Relaxed structures: In5AlN2Sb4

One point defect at a time was put into In5AlN2Sb4: N vacancy (site 1 of 2); Sb vacancy (site 1 of 4); Cu interstitial. The perfect cell has 24 atoms. Its lattice was held, and the atoms relaxed.

A neutral N vacancy (site 1 of 2) in In5AlN2Sb4 (Pm), 24-atom cell, relaxed in r2SCAN:
23
Lattice="0 -8.3261 0 7.382 -4.163 0.0455 0.0633 4.163 10.2742" pbc="T T T"
Al 3.681 -6.322 0.227
Al 3.681 -2.005 0.227
Sb 6.251 -10.237 0.678
Sb 6.251 -6.416 0.678
Sb 2.377 -4.163 0.928
Sb 2.242 -8.326 1.091
In 6.606 -10.365 3.494
In 6.606 -6.288 3.494
In 2.063 -4.163 3.828
In 1.992 0 3.943
Sb 4.866 -8.326 4.364
Sb 4.994 -4.163 4.359
N 1.146 -6.183 4.514
N 1.146 -2.143 4.514
In 0.926 -6.036 6.714
In 0.926 -2.29 6.714
In 5.227 -8.326 7.108
In 5.694 -4.163 7.091
N 7.388 -8.326 7.532
Sb 3.67 -6.081 7.856
Sb 3.67 -2.245 7.856
In 0.325 0 9.229
In 7.425 -8.326 9.722

A neutral N vacancy (site 1 of 2) in In5AlN2Sb4 (Pm), 24-atom cell, relaxed in PBE:
23
Lattice="0 -8.3649 0 7.4972 -4.1824 0.0184 0.0257 4.1824 10.4011" pbc="T T T"
Al 3.773 -10.343 0.244
Al 3.773 -6.387 0.244
Sb 6.387 -10.135 0.653
Sb 6.387 -6.595 0.653
Sb 2.471 -4.182 0.939
Sb 2.229 -8.365 1.083
In 6.678 -10.404 3.521
In 6.678 -6.326 3.521
In 2.054 -4.182 3.868
In 1.98 0 3.971
Sb 4.885 -8.365 4.416
Sb 5.024 -4.182 4.372
N 1.124 -6.209 4.579
N 1.124 -2.156 4.579
In 0.911 -6.045 6.801
In 0.911 -2.32 6.801
In 5.753 -4.182 7.13
In 5.261 -8.365 7.19
N 7.447 -8.365 7.625
Sb 3.699 -6.079 7.969
Sb 3.699 -2.286 7.969
In 0.5 0 9.165
In 7.403 -8.365 9.849

A neutral Sb vacancy (site 1 of 4) in In5AlN2Sb4 (Pm), 24-atom cell, relaxed in r2SCAN:
23
Lattice="0 -8.3261 0 7.382 -4.163 0.0455 0.0633 4.163 10.2742" pbc="T T T"
Al 3.669 -6.245 0.174
Sb 6.463 -10.408 0.737
Sb 6.239 -6.245 0.678
Sb 2.603 -8.514 0.9
Sb 2.603 -3.975 0.9
In 6.512 -6.245 3.486
In 6.39 -10.408 3.599
In 1.986 -4.133 3.82
In 1.986 -0.03 3.82
Sb 4.82 -8.238 4.54
N 1.038 -6.245 4.451
Sb 4.82 -4.251 4.54
N 1.084 -2.082 4.462
In 0.482 2.082 6.572
In 0.991 -2.082 6.668
In 5.232 -7.939 7.358
In 5.232 -4.55 7.358
N 0.081 -4.158 7.419
N 0.081 -0.006 7.419
Sb 3.704 -2.082 7.819
In 0.372 -4.219 9.589
In 0.372 0.056 9.589
Al 4.155 -6.245 9.95

A neutral Sb vacancy (site 1 of 4) in In5AlN2Sb4 (Pm), 24-atom cell, relaxed in PBE:
23
Lattice="0 -8.3649 0 7.4972 -4.1824 0.0184 0.0257 4.1824 10.4011" pbc="T T T"
Al 3.716 -6.274 0.143
Sb 6.555 -10.456 0.731
Sb 6.317 -6.274 0.657
Sb 2.657 -8.57 0.89
Sb 2.657 -3.977 0.89
In 6.612 -6.274 3.497
In 6.473 -10.456 3.628
In 1.997 -4.157 3.855
In 1.997 -0.026 3.855
N 1.027 -6.274 4.507
N 1.083 -2.091 4.511
Sb 4.865 -8.262 4.591
Sb 4.865 -4.285 4.591
In 0.456 2.091 6.654
In 0.977 -2.091 6.751
In 5.296 -7.965 7.45
In 5.296 -4.582 7.45
N 0.049 -4.171 7.521
N 0.049 -0.011 7.521
Sb 3.738 -2.091 7.891
In 0.352 -4.239 9.708
In 0.352 0.057 9.708
Al 4.2 -6.274 10.021

A neutral Cu interstitial in In5AlN2Sb4 (Pm), 24-atom cell, relaxed in r2SCAN:
25
Lattice="0 -8.3261 0 7.382 -4.163 0.0455 0.0633 4.163 10.2742" pbc="T T T"
Al 3.642 -6.215 0.193
Al 3.642 -2.278 0.193
Cu 4.949 -8.409 0.634
Sb 6.247 -10.666 0.698
Sb 6.247 -6.152 0.698
Sb 2.342 -8.409 1.03
Sb 2.223 -4.246 1.132
In 6.52 -10.548 3.538
In 6.52 -6.271 3.538
In 1.95 -0.083 3.92
In 1.891 -4.246 3.989
Sb 4.853 -8.409 4.156
Sb 4.782 -4.246 4.326
N 1.076 -6.362 4.501
N 1.076 -2.13 4.501
In 0.92 -2.113 6.679
In 0.92 1.946 6.679
In 5.306 -8.409 6.912
In 5.269 -4.246 7.056
N 0.089 -4.246 7.254
N 0.046 -0.083 7.428
Sb 3.615 -6.368 7.847
Sb 3.615 -2.124 7.847
In 0.345 -4.246 9.367
In 0.147 -0.083 9.601

A neutral Cu interstitial in In5AlN2Sb4 (Pm), 24-atom cell, relaxed in PBE:
25
Lattice="0 -8.3649 0 7.4972 -4.1824 0.0184 0.0257 4.1824 10.4011" pbc="T T T"
Al 3.719 -6.237 0.18
Al 3.719 -2.295 0.18
Sb 6.346 -10.76 0.697
Cu 5.053 -8.449 0.712
Sb 6.346 -6.137 0.697
Sb 2.404 -8.449 1.04
Sb 2.245 -4.266 1.119
In 6.613 -10.61 3.562
In 6.613 -6.287 3.562
In 1.884 -4.266 4.013
In 1.952 -0.084 3.959
Sb 4.896 -8.449 4.155
Sb 4.81 -4.266 4.363
N 1.072 -6.396 4.554
N 1.072 -2.136 4.554
In 0.895 -2.117 6.759
In 0.895 1.949 6.759
In 5.376 -8.449 6.949
In 5.326 -4.266 7.117
N 0.058 -4.266 7.329
N 7.499 -4.266 7.549
Sb 3.639 -6.407 7.933
Sb 3.639 -2.125 7.933
In 0.371 -4.266 9.451
In 0.081 -0.084 9.725
